Relaxed structures: C

Films of C with (111) faces were cut to different thicknesses. Hydrogen caps every broken bond. The in-plane lattice was held at the bulk's, and all atoms relaxed.

The (111) surface of C (Fd-3m), 10.3 Å film, hydrogen-capped, relaxed in PBE:
12
Lattice="2.5255 0 0 -1.2627 2.1871 0 0 0 24.0038" pbc="T T F"
H 0 0 6.533
C 0 0 7.642
C 0 1.458 8.129
C 0 1.458 9.683
C 1.263 0.729 10.197
C 1.263 0.729 11.744
C 0 0 12.259
C 0 0 13.807
C 0 1.458 14.321
C 0 1.458 15.874
C 1.263 0.729 16.362
H 1.263 0.729 17.471

The (111) surface of C (Fd-3m), 18.6 Å film, hydrogen-capped, relaxed in PBE:
20
Lattice="2.5255 0 0 -1.2627 2.1871 0 0 0 32.252" pbc="T T F"
H 0 0 6.533
C 0 0 7.642
C 0 1.458 8.129
C 0 1.458 9.683
C 1.263 0.729 10.197
C 1.263 0.729 11.744
C 0 0 12.26
C 0 0 13.806
C 0 1.458 14.322
C 0 1.458 15.868
C 1.263 0.729 16.384
C 1.263 0.729 17.93
C 0 0 18.446
C 0 0 19.992
C 0 1.458 20.508
C 0 1.458 22.055
C 1.263 0.729 22.569
C 1.263 0.729 24.123
C 0 0 24.61
H 0 0 25.719
